YSc7N8 (R-3m)

The starting structure is that of ScN (Fm-3m), with 1/8 of the Sc replaced by Y in one ordered arrangement.

How was it computed?
The geometry is from PBE (VASP, 520 eV cutoff) under symmetry constraints. Values from the machine-learned potential MACE-MPA-0 follow a separate relaxation.

Computing times, on virtual CPUs of a shared server
Method | k-points | One run
PBE (VASP) | 9×9×9 | 2.5 min on 12 CPUs
MACE-MPA-0 | n/a | under 1 s on 1 CPU
One run is the wall time to compute the 16-atom cell from scratch, at fixed geometry with those k-points, plus any analysis of its bands, orbitals and charges, which differs between methods.

What does the calculation predict?
Property | PBE | MACE-MPA-0
Formation energy (eV/atom) | −1.870 | −1.910
Bulk modulus (GPa) | n/a | 182

mBJ in the program VASP has no result, as it failed a test of convergence.

What is known of its stability?
At 0 K, MACE-MPA-0 finds no imaginary vibration in a supercell of 64 atoms.

Where are the atoms?
Trigonal, R-3m (No. 166, hexagonal axes), with a = 3.231 Å, c = 63.296 Å
N 6c (0, 0, 0.3128), 6c (0, 0, 0.0615), 6c (0, 0, 0.4359), 6c (0, 0, 0.1898)
Sc 3a (0, 0, 0), 6c (0, 0, 0.3744), 6c (0, 0, 0.2513), 6c (0, 0, 0.1230)
Y 3b (0, 0, 1/2)

Y has 6 N at 2.37 Å; Sc has 6 N at 2.27 Å.